Relaxed structures: Mg2VO4

In Mg2VO4, one Mg atom in 8 was replaced by Al, Ca or Au. All runs used one cell of 28 atoms, in which the atoms and the lattice relaxed.

Al substituting for Mg in Mg2VO4 (Fd-3m), 1 in 8, spin-polarized, relaxed in PBEsol:
{"group": "P2/m", "cell": {"a": 5.881, "b": 5.873, "c": 8.267, "beta": 90.12}, "sites": [["Al", "1a", 0, 0, 0], ["Mg", "1d", 0.5, 0, 0], ["Mg", "1f", 0, 0.5, 0.5], ["Mg", "1h", 0.5, 0.5, 0.5], ["Mg", "4o", 0.2501, 0.2499, 0.7504], ["O", "2m", 0.0015, 0, 0.7656], ["O", "2m", 0.4978, 0, 0.7501], ["O", "2n", 0.0059, 0.5, 0.7484], ["O", "2n", 0.497, 0.5, 0.754], ["O", "4o", 0.2345, 0.2316, 0.9993], ["O", "4o", 0.2488, 0.2503, 0.4996], ["V", "2m", 0.2491, 0, 0.3722], ["V", "2n", 0.245, 0.5, 0.1234]]}

Al substituting for Mg in Mg2VO4 (Fd-3m), 1 in 8, spin-polarized, relaxed in r2SCAN:
{"group": "P2/m", "cell": {"a": 5.932, "b": 5.932, "c": 8.11, "beta": 90.17}, "sites": [["Al", "1g", 0.5, 0, 0.5], ["Mg", "1b", 0, 0.5, 0], ["Mg", "1c", 0, 0, 0.5], ["Mg", "1e", 0.5, 0.5, 0], ["Mg", "4o", 0.2495, 0.2505, 0.7492], ["O", "2m", 0.0068, 0, 0.7548], ["O", "2m", 0.4945, 0, 0.7396], ["O", "2n", 0.0086, 0.5, 0.7434], ["O", "2n", 0.488, 0.5, 0.7492], ["O", "4o", 0.2513, 0.2546, 0.0057], ["O", "4o", 0.2662, 0.2266, 0.4981], ["V", "2m", 0.2505, 0, 0.1271], ["V", "2n", 0.2559, 0.5, 0.3761]]}

Al substituting for Mg in Mg2VO4 (Fd-3m), 1 in 8, spin-polarized, relaxed in HSE06:
{"group": "P2/m", "cell": {"a": 5.918, "b": 5.921, "c": 8.122, "beta": 90.16}, "sites": [["Al", "1g", 0.5, 0, 0.5], ["Mg", "1b", 0, 0.5, 0], ["Mg", "1c", 0, 0, 0.5], ["Mg", "1e", 0.5, 0.5, 0], ["Mg", "4o", 0.2497, 0.2508, 0.7493], ["O", "2m", 0.0052, 0, 0.7548], ["O", "2m", 0.4965, 0, 0.7399], ["O", "2n", 0.0079, 0.5, 0.7441], ["O", "2n", 0.4895, 0.5, 0.7495], ["O", "4o", 0.2513, 0.2523, 0.0061], ["O", "4o", 0.2666, 0.2275, 0.4986], ["V", "2m", 0.2502, 0, 0.1275], ["V", "2n", 0.2555, 0.5, 0.3766]]}

Al substituting for Mg in Mg2VO4 (Fd-3m), 1 in 8, spin-polarized, relaxed in HSEsol:
{"group": "P2/m", "cell": {"a": 5.882, "b": 5.886, "c": 8.052, "beta": 90.16}, "sites": [["Al", "1g", 0.5, 0, 0.5], ["Mg", "1b", 0, 0.5, 0], ["Mg", "1c", 0, 0, 0.5], ["Mg", "1e", 0.5, 0.5, 0], ["Mg", "4o", 0.2496, 0.2508, 0.7495], ["O", "2m", 0.0059, 0, 0.7551], ["O", "2m", 0.4959, 0, 0.7403], ["O", "2n", 0.0083, 0.5, 0.7437], ["O", "2n", 0.4891, 0.5, 0.7489], ["O", "4o", 0.2513, 0.2529, 0.0063], ["O", "4o", 0.2666, 0.2271, 0.4981], ["V", "2m", 0.2503, 0, 0.1276], ["V", "2n", 0.2553, 0.5, 0.3771]]}

Ca substituting for Mg in Mg2VO4 (Fd-3m), 1 in 8, spin-polarized, relaxed in PBEsol:
{"group": "P2/m", "cell": {"a": 5.967, "b": 5.953, "c": 8.388, "beta": 90.15}, "sites": [["Ca", "1a", 0, 0, 0], ["Mg", "1d", 0.5, 0, 0], ["Mg", "1f", 0, 0.5, 0.5], ["Mg", "1h", 0.5, 0.5, 0.5], ["Mg", "4o", 0.2559, 0.252, 0.7459], ["O", "2m", 0.007, 0, 0.7322], ["O", "2m", 0.4981, 0, 0.2501], ["O", "2n", 0.0006, 0.5, 0.752], ["O", "2n", 0.4992, 0.5, 0.7457], ["O", "4o", 0.2522, 0.2545, 0.5], ["O", "4o", 0.2664, 0.2612, 0.9979], ["V", "2m", 0.2513, 0, 0.3801], ["V", "2n", 0.2541, 0.5, 0.1284]]}

Ca substituting for Mg in Mg2VO4 (Fd-3m), 1 in 8, spin-polarized, relaxed in r2SCAN:
{"group": "P2/m", "cell": {"a": 5.968, "b": 5.966, "c": 8.381, "beta": 90.14}, "sites": [["Ca", "1a", 0, 0, 0], ["Mg", "1d", 0.5, 0, 0], ["Mg", "1f", 0, 0.5, 0.5], ["Mg", "1h", 0.5, 0.5, 0.5], ["Mg", "4o", 0.2566, 0.2519, 0.744], ["O", "2m", 0.0105, 0, 0.729], ["O", "2m", 0.4985, 0, 0.2523], ["O", "2n", 0.001, 0.5, 0.2501], ["O", "2n", 0.4987, 0.5, 0.7429], ["O", "4o", 0.252, 0.2569, 0.4977], ["O", "4o", 0.2668, 0.2623, 0.9945], ["V", "2m", 0.25, 0, 0.3816], ["V", "2n", 0.255, 0.5, 0.1273]]}

Ca substituting for Mg in Mg2VO4 (Fd-3m), 1 in 8, spin-polarized, relaxed in HSE06:
{"group": "P2/m", "cell": {"a": 5.96, "b": 5.957, "c": 8.381, "beta": 90.09}, "sites": [["Ca", "1a", 0, 0, 0], ["Mg", "1d", 0.5, 0, 0], ["Mg", "1f", 0, 0.5, 0.5], ["Mg", "1h", 0.5, 0.5, 0.5], ["Mg", "4o", 0.2565, 0.2523, 0.7442], ["O", "2m", 0.0083, 0, 0.7293], ["O", "2m", 0.4972, 0, 0.2527], ["O", "2n", 0.0025, 0.5, 0.2496], ["O", "2n", 0.4994, 0.5, 0.7432], ["O", "4o", 0.252, 0.2551, 0.4978], ["O", "4o", 0.2666, 0.2629, 0.9953], ["V", "2m", 0.2501, 0, 0.3814], ["V", "2n", 0.2556, 0.5, 0.1273]]}

Ca substituting for Mg in Mg2VO4 (Fd-3m), 1 in 8, spin-polarized, relaxed in HSEsol:
{"group": "P2/m", "cell": {"a": 5.918, "b": 5.916, "c": 8.322, "beta": 90.1}, "sites": [["Ca", "1a", 0, 0, 0], ["Mg", "1d", 0.5, 0, 0], ["Mg", "1f", 0, 0.5, 0.5], ["Mg", "1h", 0.5, 0.5, 0.5], ["Mg", "4o", 0.2564, 0.2522, 0.7442], ["O", "2m", 0.009, 0, 0.7293], ["O", "2m", 0.4973, 0, 0.2526], ["O", "2n", 0.0019, 0.5, 0.2498], ["O", "2n", 0.4994, 0.5, 0.7432], ["O", "4o", 0.252, 0.2555, 0.4976], ["O", "4o", 0.2666, 0.2628, 0.9949], ["V", "2m", 0.25, 0, 0.3813], ["V", "2n", 0.2554, 0.5, 0.1273]]}

Au substituting for Mg in Mg2VO4 (Fd-3m), 1 in 8, spin-polarized, relaxed in PBEsol:
28
Lattice="-2.972 -2.9915 -4.2894 -3.0223 -2.8071 4.1938 -6.0937 5.8998 0.1658" pbc="T T T"
O -4.18 -3.194 -3.268
Mg -6.07 1.406 -3.07
V -9.199 0.107 -2.013
Mg -4.494 -2.87 -1.137
O -2.992 -1.444 -1.089
O -9.07 -1.434 -1.005
O -6.073 1.471 -0.974
O -9.107 1.533 -0.916
Mg -4.571 2.898 -0.926
Mg -7.58 2.964 -0.949
O -6.046 -1.411 -0.662
V -6.124 0.072 0.199
O -7.53 -2.87 1.011
O -4.453 -2.894 0.968
Mg -2.996 -1.378 1.007
O -10.531 0.122 1.125
O -4.557 0.091 1.12
Au -3.047 1.51 1.113
Mg -9.091 1.56 1.148
O -7.635 0.115 1.162
O -7.651 2.999 1.172
O -4.885 3.222 1.205
V -5.964 -2.851 1.932
O -6.042 -1.368 2.793
O -3.018 -1.345 3.135
Mg -4.558 0.106 3.21
O -9.074 1.587 3.213
V -8.983 3.014 4.31

Au substituting for Mg in Mg2VO4 (Fd-3m), 1 in 8, spin-polarized, relaxed in r2SCAN:
28
Lattice="-2.9527 -2.9726 -4.3013 -2.9966 -2.8205 4.2228 -6.0745 5.9217 0.1392" pbc="T T T"
O -4.159 -3.176 -3.241
Mg -6.047 1.445 -3.098
V -9.139 0.128 -2.038
Mg -4.455 -2.876 -1.124
O -2.968 -1.448 -1.079
O -9.016 -1.403 -1.008
O -6.051 1.504 -1.001
Mg -4.564 2.933 -0.956
Mg -7.547 2.989 -0.971
O -9.057 1.543 -0.925
O -5.974 -1.403 -0.69
V -6.09 0.079 0.171
O -4.427 -2.906 0.983
O -7.486 -2.838 1.005
Mg -2.972 -1.389 1.018
O -10.482 0.146 1.134
O -4.53 0.074 1.137
Au -3.033 1.515 1.111
Mg -9.045 1.579 1.141
O -7.608 3.011 1.147
O -7.589 0.142 1.159
O -4.86 3.232 1.161
V -5.926 -2.843 1.971
O -6.042 -1.361 2.833
O -3 -1.361 3.151
Mg -4.531 0.104 3.222
O -9.033 1.614 3.207
V -8.952 3.03 4.32

Au substituting for Mg in Mg2VO4 (Fd-3m), 1 in 8, spin-polarized, relaxed in HSE06:
28
Lattice="-2.9429 -2.9775 -4.3186 -2.9661 -2.8621 4.2514 -5.9541 5.8873 0.1012" pbc="T T T"
Mg -5.937 1.442 -3.138
O -7.42 2.937 -3.138
V -8.98 0.052 -2.082
Mg -4.42 -2.922 -1.116
O -2.952 -1.486 -1.079
O -8.902 -1.453 -1.025
O -8.901 1.463 -0.987
O -5.952 1.491 -1.032
Mg -7.429 2.946 -1.005
Mg -4.484 2.927 -0.995
O -5.893 -1.44 -0.728
V -6.009 0.038 0.124
O -4.391 -2.963 0.985
O -7.404 -2.888 0.999
Mg -2.966 -1.437 1.026
O -1.343 -0.106 1.058
O -4.466 0.031 1.141
Mg -8.912 1.515 1.12
Au -2.98 1.491 1.103
O -7.438 2.955 1.128
O -4.617 3.089 1.149
O -7.478 0.105 1.155
V -5.86 -2.895 2.016
O -5.976 -1.417 2.868
O -2.968 -1.405 3.165
Mg -4.463 0.06 3.229
O -8.922 1.567 3.228
V -8.844 2.978 4.323

Au substituting for Mg in Mg2VO4 (Fd-3m), 1 in 8, spin-polarized, relaxed in HSEsol:
28
Lattice="-2.9241 -2.9587 -4.284 -2.9491 -2.8384 4.2148 -5.9199 5.8461 0.1055" pbc="T T T"
Mg -5.904 1.427 -3.108
V -8.93 0.053 -2.059
Mg -4.394 -2.896 -1.113
O -2.933 -1.471 -1.07
O -8.851 -1.443 -1.014
O -8.85 1.458 -0.974
O -5.918 1.476 -1.022
Mg -7.385 2.925 -0.993
Mg -4.457 2.901 -0.98
O -5.86 -1.435 -0.722
V -5.975 0.036 0.129
O -7.36 -2.869 0.994
O -4.363 -2.938 0.974
Mg -2.947 -1.423 1.016
O -1.329 -0.105 1.047
O -4.439 0.035 1.129
O -10.322 0.077 1.107
O -7.437 0.104 1.149
Mg -8.86 1.506 1.114
Au -2.963 1.482 1.096
O -7.398 2.936 1.121
O -4.597 3.069 1.144
V -5.825 -2.87 1.993
O -5.939 -1.398 2.844
O -2.949 -1.39 3.136
Mg -4.438 0.062 3.203
O -8.869 1.554 3.202
V -8.79 2.959 4.287
